CsLiNiF6 (P312)

This crystal was modelled from RbLiPdF6 (P312) by replacing Rb by Cs, then replacing Pd by Ni.

How was it computed?
Our DFT code relaxed the cell in HSE06, with our DFT code's soft PAW datasets, plane waves to 420 eV, Gaussian smearing of 0.02 eV. A copy was also relaxed with r2SCAN (our DFT code) and PBEsol+U (VASP; U = 6.2 eV on Ni d).

Computing times, on virtual CPUs of a shared AMD EPYC server
Method | k-points | One run
HSE06 (our DFT code) | 6×6×4 | 75 s on 2 CPUs
r2SCAN (our DFT code) | 6×6×4 | 36 s on 1 CPU
PBEsol+U (VASP) | 6×6×4 | not given
SCAN (GPAW) | 6×6×4 | not given
DD-RSH-CAM (VASP) | 3×3×2 | not given
One run is the wall time to compute the 9-atom cell from scratch, at fixed geometry with those k-points, plus any analysis of its bands, orbitals and charges, which differs between methods. One run of DD-RSH-CAM (VASP) leaves out the run for its permittivity.

The properties listed below are for a state with no moment on Ni.

Where are the atoms?
Trigonal, P312 (No. 149), with a = 5.153 Å, c = 6.504 Å
Li 1d (1/3, 2/3, 1/2)
F 6l (0.6482, 0.0427, 0.344)
Cs 1a (0, 0, 0)
Ni 1f (2/3, 1/3, 1/2)

Cs has 6 F at 2.96 Å; Li has 6 F at 2.07 Å; Ni has 6 F at 1.77 Å.

What does the calculation predict?
Method | Band gap (eV) | Formation energy (eV/atom) | Volume per atom (Å³)
HSE06 | 4.63 | −2.324 | 16.62
r2SCAN | 2.49 | −2.444 | 16.18
PBEsol+U | 2.46 | n/a | 15.86

In HSE06 the gap is indirect. The hybrid DD-RSH-CAM in the program VASP disagrees on the band gap, giving 8.33 eV. The Bethe-Salpeter method HSE06+BSE in the program VASP has no result, as its attraction between an electron and a hole came out nearly as large as the gap, or larger. PBEsol+DMFT in the program w2dynamics has no result, as its Monte Carlo chains stayed in different states.

What is known of its stability?
At 0 K, HSE06 finds no imaginary vibration at the zone centre.